Relaxed structures: Sr2Ag

The outermost plane of Sr on both faces of a (101) film of Sr2Ag was replaced by In, Ba or La. The film has 12 atoms in its cell. They relaxed, at the in-plane lattice that an earlier step gave it.

A (101) film of Sr2Ag, about 10 Å thick, relaxed in PBEsol:
12
Lattice="6.5645 -0.0001 0 -1.9395 6.2714 0 0 0 21.6317" pbc="T T F"
Sr 4.351 3.348 6.477
Sr 1.386 0.733 7.188
Ag 1.051 3.987 7.249
Sr 2.668 6.101 9.163
Ag 2.802 2.781 9.271
Sr -0.457 3.367 9.946
Sr 1.651 0.594 11.686
Ag 4.956 1.18 12.361
Sr 3.15 4.131 12.469
Sr -0.192 3.228 14.444
Ag -1.797 6.245 14.383
Sr 3.407 0.613 15.155

A (101) film of Sr2Ag, about 10 Å thick, relaxed in r2SCAN:
12
Lattice="6.5645 -0.0001 0 -1.9395 6.2714 0 0 0 21.6317" pbc="T T F"
Sr 4.336 3.357 6.311
Sr 1.379 0.733 7.023
Ag 1.032 3.988 7.13
Sr 2.65 6.084 9.11
Ag 2.784 2.766 9.198
Sr -0.479 3.354 9.884
Sr 1.672 0.606 11.747
Ag 4.974 1.195 12.433
Sr 3.168 4.149 12.522
Ag -1.778 6.244 14.502
Sr -0.186 3.228 14.608
Sr 3.422 0.604 15.32

A (101) film of Sr2Ag, about 10 Å thick, with In for the outermost Sr, relaxed in PBEsol:
12
Lattice="6.5645 -0.0001 0 -1.9395 6.2714 0 0 0 21.6779" pbc="T T F"
In 5.15 3.201 7.271
Sr 1.915 2.343 7.44
Sr 3.453 6.102 8.126
Ag 0.239 5.193 8.33
Ag 2.111 4.097 10.235
Sr 5.417 3.28 10.601
Sr 2.341 0.681 11.076
Ag 3.707 6.135 11.443
Ag -0.985 5.039 13.347
Sr 2.365 4.131 13.551
Sr 5.843 1.618 14.238
In 2.608 0.759 14.407

A (101) film of Sr2Ag, about 10 Å thick, with In for the outermost Sr, relaxed in r2SCAN:
12
Lattice="6.5645 -0.0001 0 -1.9395 6.2714 0 0 0 21.6779" pbc="T T F"
In 5.164 3.167 7.198
Sr 1.933 2.294 7.299
Sr 3.459 6.072 8.052
Ag 0.238 5.166 8.286
Ag 2.115 4.079 10.222
Sr 5.42 3.264 10.598
Sr 2.338 0.697 11.08
Ag 3.703 6.153 11.456
Ag -0.984 5.066 13.392
Sr 2.36 4.161 13.626
Sr 5.825 1.667 14.379
In 2.593 0.794 14.48

A (101) film of Sr2Ag, about 10 Å thick, with Ba for the outermost Sr, relaxed in PBEsol:
12
Lattice="6.5645 -0.0001 0 -1.9395 6.2714 0 0 0 21.6779" pbc="T T F"
Ba 4.332 3.361 6.309
Sr 1.383 0.737 7.259
Ag 1.056 4.01 7.27
Sr 2.659 6.102 9.197
Ag 2.823 2.792 9.294
Sr -0.456 3.371 9.951
Sr 1.65 0.59 11.727
Ag 4.935 1.169 12.383
Sr 3.16 4.13 12.481
Sr -0.19 3.224 14.419
Ag -1.803 6.222 14.408
Ba 3.426 0.6 15.369

A (101) film of Sr2Ag, about 10 Å thick, with Ba for the outermost Sr, relaxed in r2SCAN:
12
Lattice="6.5645 -0.0001 0 -1.9395 6.2714 0 0 0 21.6779" pbc="T T F"
Ba 4.32 3.399 6.097
Sr 1.39 0.755 7.112
Ag 1.043 4.027 7.144
Ag 2.816 2.791 9.219
Sr 2.645 6.093 9.151
Sr -0.471 3.364 9.879
Sr 1.664 0.597 11.799
Ag 4.942 1.17 12.459
Sr 3.173 4.139 12.527
Ag -1.789 6.205 14.534
Sr -0.197 3.206 14.566
Ba 3.438 0.562 15.581

A (101) film of Sr2Ag, about 10 Å thick, with La for the outermost Sr, relaxed in PBEsol:
12
Lattice="6.5645 -0.0001 0 -1.9395 6.2714 0 0 0 21.6779" pbc="T T F"
La 4.309 3.377 6.8
Sr 1.37 0.729 7.133
Ag 0.996 3.954 7.29
Sr 2.684 6.109 9.145
Ag 2.862 2.753 9.349
Sr -0.437 3.376 10.015
Sr 1.631 0.585 11.663
Ag 4.896 1.208 12.329
Sr 3.134 4.123 12.533
Ag 0.198 0.007 14.388
Sr -0.176 3.232 14.545
La 3.449 0.584 14.878

A (101) film of Sr2Ag, about 10 Å thick, with La for the outermost Sr, relaxed in r2SCAN:
12
Lattice="6.5645 -0.0001 0 -1.9395 6.2714 0 0 0 21.6779" pbc="T T F"
La 4.253 3.361 6.628
Sr 1.345 0.699 6.969
Ag 0.945 3.94 7.159
Sr 2.651 6.08 9.093
Ag 2.822 2.728 9.251
Sr -0.473 3.355 9.935
Sr 1.666 0.606 11.743
Ag 4.936 1.233 12.427
Sr 3.167 4.152 12.585
Ag 0.248 0.021 14.519
Sr -0.151 3.262 14.709
La 3.504 0.6 15.05
